Relaxed structures: Cd4ZnTe5

In Cd4ZnTe5, every Zn atom was replaced by Be, Sn or Pb. Each began in the structure of Cd4ZnTe5, and the atoms and the lattice relaxed within its symmetry.

Cd4ZnTe5 (R3m), relaxed in HSE06 (our DFT code):
{"group": "R3m", "cell": {"a": 4.579, "c": 56.277}, "sites": [["Cd", "3a", 0, 0, 0.4014], ["Cd", "3a", 0, 0, 0.5986], ["Cd", "3a", 0, 0, 0.8028], ["Cd", "3a", 0, 0, 0], ["Te", "3a", 0, 0, 0.0503], ["Te", "3a", 0, 0, 0.2477], ["Te", "3a", 0, 0, 0.4517], ["Te", "3a", 0, 0, 0.649], ["Te", "3a", 0, 0, 0.8533], ["Zn", "3a", 0, 0, 0.2003]]}

Cd4ZnTe5 (R3m), relaxed in PBEsol+D3(BJ) (VASP):
{"group": "R3m", "cell": {"a": 4.471, "c": 55.013}, "sites": [["Cd", "3a", 0, 0, 0.1969], ["Cd", "3a", 0, 0, 0.4015], ["Cd", "3a", 0, 0, 0.5985], ["Cd", "3a", 0, 0, 0], ["Te", "3a", 0, 0, 0.1464], ["Te", "3a", 0, 0, 0.3512], ["Te", "3a", 0, 0, 0.5482], ["Te", "3a", 0, 0, 0.7526], ["Te", "3a", 0, 0, 0.9497], ["Zn", "3a", 0, 0, 0.8]]}

Cd4ZnTe5 (R3m), relaxed in r2SCANh+SOC (our DFT code):
{"group": "R3m", "cell": {"a": 4.562, "c": 56.147}, "sites": [["Cd", "3a", 0, 0, 0.4014], ["Cd", "3a", 0, 0, 0.5986], ["Cd", "3a", 0, 0, 0.8029], ["Cd", "3a", 0, 0, 0], ["Te", "3a", 0, 0, 0.0503], ["Te", "3a", 0, 0, 0.2475], ["Te", "3a", 0, 0, 0.4517], ["Te", "3a", 0, 0, 0.6489], ["Te", "3a", 0, 0, 0.8534], ["Zn", "3a", 0, 0, 0.2003]]}

Cd4ZnTe5 (R3m), relaxed in AM05 (SIESTA):
{"group": "R3m", "cell": {"a": 4.562, "c": 55.976}, "sites": [["Cd", "3a", 0, 0, 0], ["Cd", "3a", 0, 0, 0.1972], ["Cd", "3a", 0, 0, 0.4013], ["Cd", "3a", 0, 0, 0.5986], ["Te", "3a", 0, 0, 0.1467], ["Te", "3a", 0, 0, 0.351], ["Te", "3a", 0, 0, 0.5482], ["Te", "3a", 0, 0, 0.7523], ["Te", "3a", 0, 0, 0.9496], ["Zn", "3a", 0, 0, 0.7999]]}

Cd4BeTe5 (R3m), relaxed in HSE06 (our DFT code):
{"group": "R3m", "cell": {"a": 4.506, "c": 55.799}, "sites": [["Be", "3a", 0, 0, 0.2012], ["Cd", "3a", 0, 0, 0.4023], ["Cd", "3a", 0, 0, 0.5967], ["Cd", "3a", 0, 0, 0.8052], ["Cd", "3a", 0, 0, 0.9995], ["Te", "3a", 0, 0, 0.05], ["Te", "3a", 0, 0, 0.2445], ["Te", "3a", 0, 0, 0.4528], ["Te", "3a", 0, 0, 0.6471], ["Te", "3a", 0, 0, 0.8559]]}

Cd4BeTe5 (R3m), relaxed in r2SCANh+SOC (our DFT code):
{"group": "R3m", "cell": {"a": 4.498, "c": 55.728}, "sites": [["Be", "3a", 0, 0, 0.7988], ["Cd", "3a", 0, 0, 0.0005], ["Cd", "3a", 0, 0, 0.1949], ["Cd", "3a", 0, 0, 0.4032], ["Cd", "3a", 0, 0, 0.5977], ["Te", "3a", 0, 0, 0.1443], ["Te", "3a", 0, 0, 0.3528], ["Te", "3a", 0, 0, 0.5473], ["Te", "3a", 0, 0, 0.7553], ["Te", "3a", 0, 0, 0.9501]]}

Cd4SnTe5 (R3m), unstable to distortion according to a learned potential, relaxed in PBEsol+D3(BJ) (VASP):
{"group": "R3m", "cell": {"a": 4.534, "c": 58.745}, "sites": [["Cd", "3a", 0, 0, 0.2049], ["Cd", "3a", 0, 0, 0.3936], ["Cd", "3a", 0, 0, 0.601], ["Cd", "3a", 0, 0, 0.9974], ["Sn", "3a", 0, 0, 0.7983], ["Te", "3a", 0, 0, 0.157], ["Te", "3a", 0, 0, 0.3461], ["Te", "3a", 0, 0, 0.5534], ["Te", "3a", 0, 0, 0.7433], ["Te", "3a", 0, 0, 0.9498]]}

Cd4SnTe5 (R3m), unstable to distortion according to a learned potential, relaxed in r2SCANh+SOC (our DFT code):
{"group": "R3m", "cell": {"a": 4.627, "c": 59.857}, "sites": [["Cd", "3a", 0, 0, 0.0024], ["Cd", "3a", 0, 0, 0.3989], ["Cd", "3a", 0, 0, 0.6061], ["Cd", "3a", 0, 0, 0.7952], ["Sn", "3a", 0, 0, 0.2013], ["Te", "3a", 0, 0, 0.0503], ["Te", "3a", 0, 0, 0.2567], ["Te", "3a", 0, 0, 0.4468], ["Te", "3a", 0, 0, 0.6539], ["Te", "3a", 0, 0, 0.8433]]}

Cd4SnTe5 (R3m), unstable to distortion according to a learned potential, relaxed in AM05 (SIESTA):
{"group": "R3m", "cell": {"a": 4.631, "c": 59.498}, "sites": [["Cd", "3a", 0, 0, 0.2046], ["Cd", "3a", 0, 0, 0.3941], ["Cd", "3a", 0, 0, 0.601], ["Cd", "3a", 0, 0, 0.9976], ["Sn", "3a", 0, 0, 0.7985], ["Te", "3a", 0, 0, 0.1564], ["Te", "3a", 0, 0, 0.3462], ["Te", "3a", 0, 0, 0.5531], ["Te", "3a", 0, 0, 0.7437], ["Te", "3a", 0, 0, 0.9497]]}

Cd4PbTe5 (R3m), unstable to distortion according to a learned potential, relaxed in HSE06 (our DFT code):
{"group": "R3m", "cell": {"a": 4.66, "c": 59.932}, "sites": [["Cd", "3a", 0, 0, 0.2051], ["Cd", "3a", 0, 0, 0.3937], ["Cd", "3a", 0, 0, 0.6012], ["Cd", "3a", 0, 0, 0.9976], ["Pb", "3a", 0, 0, 0.7986], ["Te", "3a", 0, 0, 0.157], ["Te", "3a", 0, 0, 0.3459], ["Te", "3a", 0, 0, 0.5532], ["Te", "3a", 0, 0, 0.743], ["Te", "3a", 0, 0, 0.9496]]}

Cd4PbTe5 (R3m), unstable to distortion according to a learned potential, relaxed in r2SCANh+SOC (our DFT code):
{"group": "R3m", "cell": {"a": 4.643, "c": 59.873}, "sites": [["Cd", "3a", 0, 0, 0.0025], ["Cd", "3a", 0, 0, 0.3988], ["Cd", "3a", 0, 0, 0.6064], ["Cd", "3a", 0, 0, 0.7949], ["Pb", "3a", 0, 0, 0.2015], ["Te", "3a", 0, 0, 0.0503], ["Te", "3a", 0, 0, 0.2572], ["Te", "3a", 0, 0, 0.4467], ["Te", "3a", 0, 0, 0.6541], ["Te", "3a", 0, 0, 0.8428]]}

Cd4SnTe5 (R3m), held on the lattice of Cd4ZnTe5, relaxed in HSE06 (our DFT code):
{"group": "R3m", "cell": {"a": 4.579, "c": 56.277}, "sites": [["Cd", "3a", 0, 0, 0.2053], ["Cd", "3a", 0, 0, 0.3948], ["Cd", "3a", 0, 0, 0.6017], ["Cd", "3a", 0, 0, 0.9984], ["Sn", "3a", 0, 0, 0.7984], ["Te", "3a", 0, 0, 0.1559], ["Te", "3a", 0, 0, 0.3457], ["Te", "3a", 0, 0, 0.5524], ["Te", "3a", 0, 0, 0.7431], ["Te", "3a", 0, 0, 0.9491]]}

Cd4SnTe5 (R3m), held on the lattice of Cd4ZnTe5, relaxed in PBEsol (our DFT code):
{"group": "R3m", "cell": {"a": 4.526, "c": 55.616}, "sites": [["Cd", "3a", 0, 0, 0.0016], ["Cd", "3a", 0, 0, 0.3983], ["Cd", "3a", 0, 0, 0.6052], ["Cd", "3a", 0, 0, 0.7947], ["Sn", "3a", 0, 0, 0.2018], ["Te", "3a", 0, 0, 0.0508], ["Te", "3a", 0, 0, 0.2569], ["Te", "3a", 0, 0, 0.4476], ["Te", "3a", 0, 0, 0.6542], ["Te", "3a", 0, 0, 0.844]]}

Cd4SnTe5 (R3m), held on the lattice of Cd4ZnTe5, relaxed in r2SCAN (our DFT code):
{"group": "R3m", "cell": {"a": 4.57, "c": 56.214}, "sites": [["Cd", "3a", 0, 0, 0.0016], ["Cd", "3a", 0, 0, 0.3983], ["Cd", "3a", 0, 0, 0.6052], ["Cd", "3a", 0, 0, 0.7947], ["Sn", "3a", 0, 0, 0.2017], ["Te", "3a", 0, 0, 0.0509], ["Te", "3a", 0, 0, 0.2569], ["Te", "3a", 0, 0, 0.4475], ["Te", "3a", 0, 0, 0.6543], ["Te", "3a", 0, 0, 0.844]]}

Cd4SnTe5 (R3m), held on the lattice of Cd4ZnTe5, relaxed in r2SCANh+SOC (our DFT code):
{"group": "R3m", "cell": {"a": 4.562, "c": 56.147}, "sites": [["Cd", "3a", 0, 0, 0.2054], ["Cd", "3a", 0, 0, 0.3947], ["Cd", "3a", 0, 0, 0.6017], ["Cd", "3a", 0, 0, 0.9984], ["Sn", "3a", 0, 0, 0.7983], ["Te", "3a", 0, 0, 0.1561], ["Te", "3a", 0, 0, 0.3457], ["Te", "3a", 0, 0, 0.5525], ["Te", "3a", 0, 0, 0.743], ["Te", "3a", 0, 0, 0.9491]]}
